Orthorhombic IrAgPtNiAl4 from first principles

IrAgPtNiAl4 was derived from CoPt2NiAl4 (Pmmm; itself made from NiAl by substitution) by making a 1 + 1 superlattice of Pt and Ag (001) planes ({100} on the underlying tetragonal axes), then replacing Co by Ir.

Method
The geometry is from PBEsol (VASP, 500 eV cutoff) under symmetry constraints. Values from the hybrid HSE06 (our DFT code), the machine-learned potential PET-OMat-S and the hybrid HSE12s (our DFT code) follow a separate relaxation.

Computing times, on virtual CPUs of a shared AMD EPYC server
Method | k-points | One run
PBEsol (VASP) | 14×7×7 | not given
r2SCAN (GPAW) | 14×7×7 | not given
rMS-RPBEl (VASP) | 14×7×7 | not given
HSE12s (our DFT code) | 11×6×6 | 73 s on 6 CPUs
HSE06 (our DFT code) | 11×6×6 | 1.8 min on 6 CPUs
PET-OMat-S | n/a | under 1 s on 1 CPU
PBEsol+DMFT (w2dynamics) | 12×6×6 | not given
One run is the wall time to compute the 8-atom cell from scratch, at fixed geometry with those k-points, plus any analysis of its bands, orbitals and charges, which differs between methods. DMFT's k-points and times are for primitive cells, which can have fewer atoms, and one run covers its bands and all the iterations of its loop.

The properties listed below are for a state with no moment on Ni. HSE06 tends to make a metal's bands too wide and its moments too large, so a GGA is often nearer to measurement. HSE12s tends to make a metal's bands too wide and its moments too large, so a GGA is often nearer to measurement. HSE12s is a refit of the screened hybrid HSE06, with more exact exchange of half the range. The density of states is a broadened average over interpolated bands, and can be 20% or more from the value at the Fermi level itself.

Structure
The crystal is orthorhombic (Pmmm). Its primitive cell in extended XYZ format, in Å:
8
Lattice="2.8791 0 0 0 6.6602 0 0 0 5.7818" pbc="T T T"
Al 1.44 1.803 4.349
Al 1.44 1.803 1.433
Al 1.44 4.858 4.349
Al 1.44 4.858 1.433
Ir 0 3.33 2.891
Ni 0 3.33 0
Ag 0 0 0
Pt 0 0 2.891

Properties
Property | Method and value
Formation energy (eV/atom) | PBEsol gives −0.638, HSE06 gives −0.724, PET-OMat-S gives −0.619
Volume per atom (Å³) | PBEsol gives 13.86, HSE06 gives 13.97, PET-OMat-S gives 14.26, HSE12s gives 13.90
Bulk modulus (GPa) | PET-OMat-S gives 156
Density of states at E_F (states/eV per atom) | PBEsol gives 0.32, HSE06 gives 0.23, HSE12s gives 0.23
Shear modulus (GPa) | PET-OMat-S gives 47
Debye temperature from elasticity (K) | PET-OMat-S gives 305

It has no band gap in PBEsol. It has none in HSE12s or HSE06 either. Dynamical mean-field theory (PBEsol+DMFT in w2dynamics; U = 8.5 eV and J = 0.93 eV on Ni d) describes the paramagnet at 600 K. Such results depend on U and J. The paramagnet is a Fermi liquid. It has a mass enhancement of 1.1 and no large unscreened d moment.

Stability
At 0 K, PBEsol in our DFT code finds it unstable, with imaginary vibration at the zone centre (down to 50i cm⁻¹).